Relaxed structures: Mo4GaSe4S4

A uniaxial stress strained Mo4GaSe4S4 along [001]. Positive strain is tensile. Indices refer to the conventional cell of the ordered crystal (Cm). On the cubic axes of the simpler crystal in which S and Se aren't told apart, [001] is of the type <110>. The atoms and the rest of the lattice relaxed, so that the only stress is the imposed one.

Mo4GaSe4S4 (Cm), -0.75% uniaxial strain along [001], spin-polarized, relaxed in PBEsol:
{"group": "Cm", "cell": {"a": 11.933, "b": 7.031, "c": 6.876, "beta": 124.0}, "sites": [["Ga", "2a", 0.0074, 0, 0.0208], ["Mo", "2a", 0.0974, 0.5, 0.3946], ["Mo", "2a", 0.1025, 0.5, 0.8097], ["Mo", "4b", 0.3958, 0.2055, 0.392], ["S", "2a", 0.3606, 0.5, 0.1388], ["S", "2a", 0.3695, 0, 0.6283], ["S", "4b", 0.1373, 0.2737, 0.1398], ["Se", "2a", 0.3576, 0, 0.072], ["Se", "2a", 0.364, 0.5, 0.598], ["Se", "4b", 0.1374, 0.2199, 0.637]]}

Mo4GaSe4S4 (Cm), -1.5% uniaxial strain along [001], spin-polarized, relaxed in PBEsol:
{"group": "Cm", "cell": {"a": 11.93, "b": 7.042, "c": 6.824, "beta": 123.77}, "sites": [["Ga", "2a", 0.008, 0, 0.0217], ["Mo", "2a", 0.0974, 0.5, 0.3943], ["Mo", "2a", 0.1024, 0.5, 0.8098], ["Mo", "4b", 0.3958, 0.2055, 0.3921], ["S", "2a", 0.3602, 0.5, 0.1382], ["S", "2a", 0.3701, 0, 0.6303], ["S", "4b", 0.1378, 0.2729, 0.1403], ["Se", "2a", 0.3581, 0, 0.0709], ["Se", "2a", 0.3635, 0.5, 0.598], ["Se", "4b", 0.1366, 0.2194, 0.6361]]}

Mo4GaSe4S4 (Cm), -2.25% uniaxial strain along [001], spin-polarized, relaxed in PBEsol:
{"group": "Cm", "cell": {"a": 11.927, "b": 7.054, "c": 6.772, "beta": 123.54}, "sites": [["Ga", "2a", 0.0087, 0, 0.0226], ["Mo", "2a", 0.0974, 0.5, 0.3938], ["Mo", "2a", 0.1023, 0.5, 0.8099], ["Mo", "4b", 0.3957, 0.2056, 0.3922], ["S", "2a", 0.3598, 0.5, 0.1375], ["S", "2a", 0.3706, 0, 0.6323], ["S", "4b", 0.1384, 0.2721, 0.1408], ["Se", "2a", 0.3584, 0, 0.0697], ["Se", "2a", 0.363, 0.5, 0.5979], ["Se", "4b", 0.1359, 0.2189, 0.6352]]}

Mo4GaSe4S4 (Cm), -2.25% uniaxial strain along [001], other dimensions held, spin-polarized, relaxed in PBEsol:
{"group": "Cm", "cell": {"a": 11.857, "b": 7.017, "c": 6.772, "beta": 123.67}, "sites": [["Ga", "2a", 0.0085, 0, 0.0226], ["Mo", "2a", 0.0977, 0.5, 0.3937], ["Mo", "2a", 0.1025, 0.5, 0.8103], ["Mo", "4b", 0.3954, 0.2058, 0.392], ["S", "2a", 0.3599, 0.5, 0.1379], ["S", "2a", 0.3693, 0, 0.6315], ["S", "4b", 0.138, 0.2726, 0.1402], ["Se", "2a", 0.3576, 0, 0.0689], ["Se", "2a", 0.3636, 0.5, 0.5987], ["Se", "4b", 0.137, 0.2184, 0.6361]]}
